Relaxed structures: Ti2VGe2

Films of Ti2VGe2 with (100) faces were cut to different thicknesses. Each has the bulk's composition, and bare surfaces. Indices refer to the conventional cell of the ordered crystal (P4/mbm). The in-plane lattice was held at the bulk's, and all atoms relaxed.

Ti2VGe2 (P4/mbm), relaxed in PBEsol:
{"group": "P4/mbm", "cell": {"a": 6.54, "c": 3.497}, "sites": [["Ge", "4h", 0.135, 0.365, 0.5], ["Ti", "4g", 0.1696, 0.6696, 0], ["V", "2b", 0, 0, 0.5]]}

The (100) surface of Ti2VGe2 (P4/mbm), 6.5 Å film, spin-polarized, relaxed in r2SCAN:
10
Lattice="6.5647 0 0 0 3.5464 0 0 0 18.4878" pbc="T T F"
Ge 0.84 1.773 6.555
Ti 5.372 0 6.658
V 3.325 1.773 7.588
Ge 5.743 1.773 8.487
Ti 1.132 0 8.669
Ti 4.415 0 9.819
Ge 2.461 1.773 10.001
V 0.042 1.773 10.9
Ti 2.089 0 11.83
Ge 4.122 1.773 11.933

The (100) surface of Ti2VGe2 (P4/mbm), 6.5 Å film, spin-polarized, relaxed in PBEsol:
10
Lattice="6.5403 0 0 0 3.4973 0 0 0 18.4878" pbc="T T F"
Ge 0.888 1.749 6.546
Ti 5.26 0 6.676
V 3.312 1.749 7.619
Ge 5.735 1.749 8.479
Ti 1.155 0 8.699
Ti 4.426 0 9.789
Ge 2.465 1.749 10.009
V 0.042 1.749 10.869
Ti 1.99 0 11.812
Ge 4.158 1.749 11.942

The (100) surface of Ti2VGe2 (P4/mbm), 9.8 Å film, spin-polarized, relaxed in r2SCAN:
15
Lattice="6.5647 0 0 0 3.5464 0 0 0 21.7578" pbc="T T F"
Ge 0.824 1.773 6.513
Ti 5.342 0 6.632
V 3.314 1.773 7.583
Ge 5.75 1.773 8.465
Ti 1.136 0 8.613
Ti 4.387 0 9.749
Ge 2.386 1.773 9.999
V 0 1.773 10.879
Ge 4.179 1.773 11.759
Ti 2.177 0 12.009
Ti 5.429 0 13.145
Ge 0.815 1.773 13.293
V 3.25 1.773 14.175
Ti 1.222 0 15.126
Ge 5.74 1.773 15.244

The (100) surface of Ti2VGe2 (P4/mbm), 9.8 Å film, spin-polarized, relaxed in PBEsol:
15
Lattice="6.5403 0 0 0 3.4973 0 0 0 21.7578" pbc="T T F"
Ge 0.85 1.749 6.53
Ti 5.212 0 6.662
V 3.276 1.749 7.63
Ge 5.714 1.749 8.473
Ti 1.129 0 8.665
Ti 4.397 0 9.758
Ge 2.376 1.749 10
V 0 1.749 10.879
Ge 4.164 1.749 11.758
Ti 2.143 0 12
Ti 5.412 0 13.093
Ge 0.827 1.749 13.285
V 3.264 1.749 14.128
Ti 1.329 0 15.096
Ge 5.69 1.749 15.228

The (100) surface of Ti2VGe2 (P4/mbm), 13.1 Å film, spin-polarized, relaxed in r2SCAN:
20
Lattice="6.5647 0 0 0 3.5464 0 0 0 25.0278" pbc="T T F"
Ge 0.832 1.773 6.492
Ti 5.35 0 6.61
V 3.322 1.773 7.56
Ge 5.757 1.773 8.446
Ti 1.142 0 8.592
Ti 4.409 0 9.727
Ge 2.394 1.773 9.968
V 0.006 1.773 10.87
Ge 4.165 1.773 11.74
Ti 2.166 0 11.959
Ti 5.448 0 13.069
Ge 0.883 1.773 13.288
V 3.288 1.773 14.158
Ge 5.676 1.773 15.06
Ti 1.126 0 15.301
Ti 4.424 0 16.436
Ge 2.474 1.773 16.582
V 0.04 1.773 17.468
Ti 2.067 0 18.418
Ge 4.114 1.773 18.536

The (100) surface of Ti2VGe2 (P4/mbm), 13.1 Å film, spin-polarized, relaxed in PBEsol:
20
Lattice="6.5403 0 0 0 3.4973 0 0 0 25.0278" pbc="T T F"
Ge 0.865 1.749 6.527
Ti 5.234 0 6.662
V 3.296 1.749 7.628
Ge 5.733 1.749 8.475
Ti 1.148 0 8.655
Ti 4.415 0 9.753
Ge 2.39 1.749 9.993
V 0.012 1.749 10.888
Ge 4.167 1.749 11.755
Ti 2.171 0 11.983
Ti 5.442 0 13.045
Ge 0.897 1.749 13.273
V 3.282 1.749 14.14
Ge 5.66 1.749 15.034
Ti 1.145 0 15.275
Ti 4.418 0 16.372
Ge 2.463 1.749 16.553
V 0.026 1.749 17.4
Ti 1.964 0 18.366
Ge 4.135 1.749 18.501
